Relaxed structures: WReS3Se

Sheets with different numbers of (100) layers were taken from layered WReS3Se, stacked as in the bulk. Indices refer to the conventional cell of the ordered crystal (Cm). Each sheet stands free in vacuum, and its atoms and in-plane lattice relaxed.

WReS3Se (Cm), relaxed in r2SCAN+D3(BJ):
{"group": "Cm", "cell": {"a": 12.723, "b": 3.197, "c": 5.517, "beta": 98.43}, "sites": [["Re", "2a", 0.0017, 0.5, 0.5161], ["S", "2a", 0.1201, 0, 0.3731], ["S", "2a", 0.1267, 0.5, 0.8773], ["S", "2a", 0.3833, 0.5, 0.2941], ["Se", "2a", 0.3608, 0, 0.7863], ["W", "2a", 0.0013, 0, 0.9844]]}

WReS3Se (Cm), relaxed in rVV10:
{"group": "Cm", "cell": {"a": 12.851, "b": 3.238, "c": 5.595, "beta": 98.61}, "sites": [["Re", "2a", 0.002, 0.5, 0.517], ["S", "2a", 0.1212, 0, 0.3738], ["S", "2a", 0.1282, 0.5, 0.8789], ["S", "2a", 0.3825, 0.5, 0.2928], ["Se", "2a", 0.3585, 0, 0.7849], ["W", "2a", 0.0014, 0, 0.9838]]}

A sheet of WReS3Se (Cm), 1 layer, relaxed in r2SCAN+D3(BJ):
6
Lattice="5.5418 0 0 0 3.181 0 0 0 16.4275" pbc="T T F"
S 0.921 1.591 6.517
S 3.699 0 6.628
W 0.106 0 8.111
Re 2.661 1.591 8.113
S 3.701 0 9.587
Se 0.92 1.591 9.899

A sheet of WReS3Se (Cm), 1 layer, relaxed in rVV10:
6
Lattice="5.614 0 0 0 3.2091 0 0 0 16.4275" pbc="T T F"
S 0.932 1.605 6.476
S 3.75 0 6.602
W 0.114 0 8.109
Re 2.685 1.605 8.111
S 3.753 0 9.61
Se 0.93 1.605 9.948

A sheet of WReS3Se (Cm), 2 layers, relaxed in r2SCAN+D3(BJ):
12
Lattice="5.5277 0 0 0 3.1891 0 0 0 22.7808" pbc="T T F"
S 3.685 0 6.648
S 0.923 1.595 6.555
W 0.089 0 8.135
Re 2.676 1.595 8.134
S 3.686 0 9.625
Se 0.919 1.595 9.906
S 5.492 0 12.85
S 2.745 1.595 12.952
Re 1.707 0 14.439
W 4.686 1.595 14.444
S 2.74 1.595 15.912
Se 5.501 0 16.23

A sheet of WReS3Se (Cm), 2 layers, relaxed in rVV10:
12
Lattice="5.6009 0 0 0 3.2275 0 0 0 22.7808" pbc="T T F"
S 0.929 1.614 6.492
S 3.731 0 6.591
W 0.088 0 8.103
Re 2.703 1.614 8.102
S 3.731 0 9.622
Se 0.926 1.614 9.922
S 5.567 0 12.842
S 2.788 1.614 12.952
Re 1.727 0 14.466
W 4.757 1.614 14.471
S 2.783 1.614 15.964
Se 5.578 0 16.305

A sheet of WReS3Se (Cm), 3 layers, relaxed in r2SCAN+D3(BJ):
18
Lattice="5.5255 0 0 0 3.1908 0 0 0 29.1342" pbc="T T F"
S 0.909 1.595 6.579
S 3.671 0 6.673
W 0.078 0 8.159
Re 2.661 1.595 8.16
S 3.673 0 9.648
Se 0.906 1.595 9.931
S 5.495 0 12.884
S 2.742 1.595 12.97
Re 1.727 0 14.458
W 4.669 1.595 14.465
S 2.737 1.595 15.948
Se 5.501 0 16.236
S 4.552 1.595 19.182
S 1.807 0 19.284
W 3.746 0 20.775
Re 0.77 1.595 20.77
S 1.802 0 22.244
Se 4.561 1.595 22.561

A sheet of WReS3Se (Cm), 3 layers, relaxed in rVV10:
18
Lattice="5.6003 0 0 0 3.2301 0 0 0 29.1342" pbc="T T F"
S 0.913 1.615 6.489
S 3.714 0 6.592
W 0.075 0 8.101
Re 2.684 1.615 8.103
S 3.717 0 9.619
Se 0.909 1.615 9.922
S 5.57 0 12.852
S 2.784 1.615 12.939
Re 1.752 0 14.454
W 4.736 1.615 14.464
S 2.777 1.615 15.974
Se 5.579 0 16.28
S 4.616 1.615 19.199
S 1.839 0 19.31
W 3.808 0 20.828
Re 0.778 1.615 20.822
S 1.834 0 22.319
Se 4.628 1.615 22.661
